Relaxed structures: In4GaAsSb4

Hydrostatic pressure was applied to In4GaAsSb4. The atoms and the lattice relaxed at each pressure.

In4GaAsSb4 (R-3m), unstable to distortion according to a learned potential, relaxed in PBEsol (VASP):
{"group": "R-3m", "cell": {"a": 4.13, "c": 52.03}, "sites": [["As", "3a", 0, 0, 0], ["Ga", "3b", 0, 0, 0.5], ["In", "6c", 0, 0, 0.1003], ["In", "6c", 0, 0, 0.3037], ["Sb", "6c", 0, 0, 0.1967], ["Sb", "6c", 0, 0, 0.3993]]}

In4GaAsSb4 (R-3m), unstable to distortion according to a learned potential, relaxed in LDA (CP2K):
{"group": "R-3m", "cell": {"a": 4.116, "c": 51.398}, "sites": [["As", "3a", 0, 0, 0], ["Ga", "3b", 0, 0, 0.5], ["In", "6c", 0, 0, 0.1003], ["In", "6c", 0, 0, 0.3036], ["Sb", "6c", 0, 0, 0.1969], ["Sb", "6c", 0, 0, 0.3994]]}

In4GaAsSb4 (R-3m), at 0.5 GPa, relaxed in r2SCAN (VASP):
{"group": "R-3m", "cell": {"a": 4.159, "c": 52.138}, "sites": [["As", "3a", 0, 0, 0], ["Ga", "3b", 0, 0, 0.5], ["In", "6c", 0, 0, 0.1002], ["In", "6c", 0, 0, 0.3036], ["Sb", "6c", 0, 0, 0.1969], ["Sb", "6c", 0, 0, 0.3995]]}

In4GaAsSb4 (R-3m), at 0.5 GPa, relaxed in PBEsol (VASP):
{"group": "R-3m", "cell": {"a": 4.119, "c": 51.887}, "sites": [["As", "3a", 0, 0, 0], ["Ga", "3b", 0, 0, 0.5], ["In", "6c", 0, 0, 0.1003], ["In", "6c", 0, 0, 0.3036], ["Sb", "6c", 0, 0, 0.1968], ["Sb", "6c", 0, 0, 0.3993]]}

In4GaAsSb4 (R-3m), at 0.5 GPa, relaxed in LDA (CP2K):
{"group": "R-3m", "cell": {"a": 4.104, "c": 51.293}, "sites": [["As", "3a", 0, 0, 0], ["Ga", "3b", 0, 0, 0.5], ["In", "6c", 0, 0, 0.1003], ["In", "6c", 0, 0, 0.3036], ["Sb", "6c", 0, 0, 0.1969], ["Sb", "6c", 0, 0, 0.3994]]}

In4GaAsSb4 (R-3m), at 1 GPa, relaxed in r2SCAN (VASP):
{"group": "R-3m", "cell": {"a": 4.148, "c": 51.999}, "sites": [["As", "3a", 0, 0, 0], ["Ga", "3b", 0, 0, 0.5], ["In", "6c", 0, 0, 0.1002], ["In", "6c", 0, 0, 0.3036], ["Sb", "6c", 0, 0, 0.1969], ["Sb", "6c", 0, 0, 0.3995]]}

In4GaAsSb4 (R-3m), at 1 GPa, relaxed in PBEsol (VASP):
{"group": "R-3m", "cell": {"a": 4.107, "c": 51.773}, "sites": [["As", "3a", 0, 0, 0], ["Ga", "3b", 0, 0, 0.5], ["In", "6c", 0, 0, 0.1003], ["In", "6c", 0, 0, 0.3036], ["Sb", "6c", 0, 0, 0.1968], ["Sb", "6c", 0, 0, 0.3993]]}

In4GaAsSb4 (R-3m), at 1 GPa, relaxed in LDA (CP2K):
{"group": "R-3m", "cell": {"a": 4.093, "c": 51.182}, "sites": [["As", "3a", 0, 0, 0], ["Ga", "3b", 0, 0, 0.5], ["In", "6c", 0, 0, 0.1003], ["In", "6c", 0, 0, 0.3035], ["Sb", "6c", 0, 0, 0.1969], ["Sb", "6c", 0, 0, 0.3994]]}

In4GaAsSb4 (R-3m), at 2 GPa, relaxed in r2SCAN (VASP):
{"group": "R-3m", "cell": {"a": 4.127, "c": 51.747}, "sites": [["As", "3a", 0, 0, 0], ["Ga", "3b", 0, 0, 0.5], ["In", "6c", 0, 0, 0.1002], ["In", "6c", 0, 0, 0.3035], ["Sb", "6c", 0, 0, 0.1969], ["Sb", "6c", 0, 0, 0.3994]]}

In4GaAsSb4 (R-3m), at 2 GPa, relaxed in PBEsol (VASP):
{"group": "R-3m", "cell": {"a": 4.086, "c": 51.559}, "sites": [["As", "3a", 0, 0, 0], ["Ga", "3b", 0, 0, 0.5], ["In", "6c", 0, 0, 0.1004], ["In", "6c", 0, 0, 0.3036], ["Sb", "6c", 0, 0, 0.1968], ["Sb", "6c", 0, 0, 0.3993]]}

In4GaAsSb4 (R-3m), at 2 GPa, relaxed in LDA (CP2K):
{"group": "R-3m", "cell": {"a": 4.073, "c": 50.972}, "sites": [["As", "3a", 0, 0, 0], ["Ga", "3b", 0, 0, 0.5], ["In", "6c", 0, 0, 0.1003], ["In", "6c", 0, 0, 0.3035], ["Sb", "6c", 0, 0, 0.1969], ["Sb", "6c", 0, 0, 0.3993]]}
